Relaxed structures: BaSrIrO4

A uniaxial stress strained BaSrIrO4 along [100]. Positive strain is tensile. The atoms and the rest of the lattice relaxed, so that the only stress is the imposed one.

BaSrIrO4 (I4mm), -1.5% uniaxial strain along [100], relaxed in PBE (VASP):
{"group": "Imm2", "cell": {"a": 3.943, "b": 4.054, "c": 13.189}, "sites": [["Ba", "2a", 0, 0, 0.6501], ["Ir", "2a", 0, 0, 0.0025], ["O", "2a", 0, 0, 0.163], ["O", "2a", 0, 0, 0.8451], ["O", "2b", 0, 0.5, 0.4966], ["O", "2b", 0, 0.5, 0.9848], ["Sr", "2a", 0, 0, 0.3579]]}

BaSrIrO4 (I4mm), -3% uniaxial strain along [100], relaxed in PBE (VASP):
{"group": "Imm2", "cell": {"a": 3.883, "b": 4.083, "c": 13.246}, "sites": [["Ba", "2a", 0, 0, 0.6506], ["Ir", "2a", 0, 0, 0.0028], ["O", "2a", 0, 0, 0.1634], ["O", "2a", 0, 0, 0.8455], ["O", "2b", 0, 0.5, 0.4989], ["O", "2b", 0, 0.5, 0.9821], ["Sr", "2a", 0, 0, 0.3568]]}

BaSrIrO4 (I4mm), -4.5% uniaxial strain along [100], relaxed in PBE (VASP):
{"group": "Imm2", "cell": {"a": 3.823, "b": 4.103, "c": 13.296}, "sites": [["Ba", "2b", 0, 0.5, 0.6508], ["Ir", "2b", 0, 0.5, 0.0029], ["O", "2a", 0, 0, 0.4994], ["O", "2a", 0, 0, 0.9818], ["O", "2b", 0, 0.5, 0.1634], ["O", "2b", 0, 0.5, 0.8457], ["Sr", "2b", 0, 0.5, 0.356]]}

BaSrIrO4 (I4mm), -4.5% uniaxial strain along [100], other dimensions held, relaxed in PBE (VASP):
{"group": "Imm2", "cell": {"a": 3.823, "b": 4.003, "c": 13.165}, "sites": [["Ba", "2b", 0, 0.5, 0.6512], ["Ir", "2b", 0, 0.5, 0.0034], ["O", "2a", 0, 0, 0.4983], ["O", "2a", 0, 0, 0.9814], ["O", "2b", 0, 0.5, 0.1648], ["O", "2b", 0, 0.5, 0.8452], ["Sr", "2b", 0, 0.5, 0.3557]]}
